Cubic Si4Sn3Ge from first principles

This crystal was built from SiGe (R-3m; itself made from Si by substitution) by relaxing it anew from the zinc blende structure, then replacing 75% of the Ge by Sn in an ordered pattern.

How was it computed?
PBE: plane-wave DFT, gave the structure
PET-OMAD-S: machine-learned potential, relaxed for itself
r2SCAN: meta-GGA DFT, relaxed for itself

Computing times, on virtual CPUs of a shared Intel Xeon (Granite Rapids) server
Method | k-points | Work | Runs | Total CPU time
PBE | 7×7×7 | 5 cells of 8 atoms, relaxed, some with phonons and elastic constants | 62 | 83 min
r2SCAN | 7×7×7 | 5 cells of 8 atoms, relaxed, some with phonons and elastic constants | 45 | 64 min
PET-OMAD-S | n/a | 5 cells of 8 atoms, relaxed, some with phonons and elastic constants | 59 | 1 min
This crystal was computed as one of a series. A total includes any relaxation, mostly from another method's geometry, and further runs for band edges, spin states, other properties or references, whose cells and meshes can differ.

The hardness isn't simulated, but is estimated as 0.151 times the shear modulus, by Teter's empirical rule. In tests on known covalent crystals, that was typically within 20% of the measured hardness, and at times 50% off. It leaves out the hardening of real samples by alloying, dopants and other defects. The density of states is a broadened average over interpolated bands, and can be 20% or more from the value at the Fermi level itself.

Where are the atoms?
The crystal is cubic, P-43m (No. 215), with a = 5.955 Å. Its sites are Si 4e (0.240, 0.240, 0.240); Ge 1a (0, 0, 0); Sn 3c (0, 1/2, 1/2).

What is known of its stability?
At 0 K, PBE finds no imaginary vibration at the zone centre. In PBE it is unstable against its elements.

What does the calculation predict?
Property | PBE | PET-OMAD-S | r2SCAN
Band gap (eV) | 0.00 | n/a | 0.21
Formation energy (eV/atom) | 0.142 | 0.127 | 0.141
Volume per atom (Å³) | 26.40 | 25.41 | 25.69
Bulk modulus (GPa) | 59 | 61 | 67
Vickers hardness estimate (GPa) | 6.0 | 4.8 | 6.9
Density of states within 0.4 eV of E_F (states/eV per atom) | 0.04 | n/a | n/a
Shear modulus (GPa) | 40 | 32 | 46
Debye temperature from elasticity (K) | 339 | 303 | 361

It has no band gap in PBE, and the states at the Fermi level are mainly Si p and Sn p. The tight-binding model GFN1-xTB has no result, as it failed a test of convergence.